Tetragonal RbCuCl3 from first principles

The starting structure is a calculated one from the Alexandria database (agm002204719).

How was it computed?
r2SCAN: meta-GGA DFT (our DFT code), gave the structure
PBEsol: plane-wave DFT (our DFT code), relaxed for itself
MACE-MPA-0: machine-learned potential, relaxed for itself

Computing times, on virtual CPUs of a shared AMD EPYC server
Method | k-points | One run
r2SCAN (our DFT code) | 5×5×5 | 46 s on 1 CPU
r2SCAN (VASP) | 5×5×5 | not given
PBEsol (our DFT code) | 5×5×5 | 24 s on 1 CPU
r2SCAN+SOC (our DFT code) | 5×5×5 | 47 s on 2 CPUs
MACE-MPA-0 | n/a | under 1 s on 1 CPU
One run is the wall time to compute the 10-atom cell from scratch, at fixed geometry with those k-points, plus any analysis of its bands, orbitals and charges, which differs between methods.

Where are the atoms?
The crystal is tetragonal (I4/mmm). Its primitive cell in extended XYZ format, in Å:
10
Lattice="-3.4317 3.4317 5.1364 3.4317 -3.4317 5.1364 3.4317 3.4317 -5.1364" pbc="T T T"
Cl 0 0 2.206
Cl 0 0 8.066
Cl 1.839 1.839 0
Cl 1.593 1.593 5.136
Cl 1.593 -1.593 5.136
Cl -1.593 1.593 5.136
Cu 0 0 0
Cu 0 0 5.136
Rb 0 3.432 2.568
Rb 3.432 0 2.568

Cu has 6 Cl at 2.21 to 2.93 Å.

What is known of its stability?
At 0 K, PBEsol finds almost no stiffness against one strain.

What does the calculation predict?
Property | r2SCAN | PBEsol | MACE-MPA-0
Formation energy (eV/atom) | −1.377 | −1.192 | −1.232
Volume per atom (Å³) | 24.20 | 23.25 | 26.01
Highest TO phonon at Γ (cm⁻¹) | n/a | 342 | 329

It has no band gap in r2SCAN.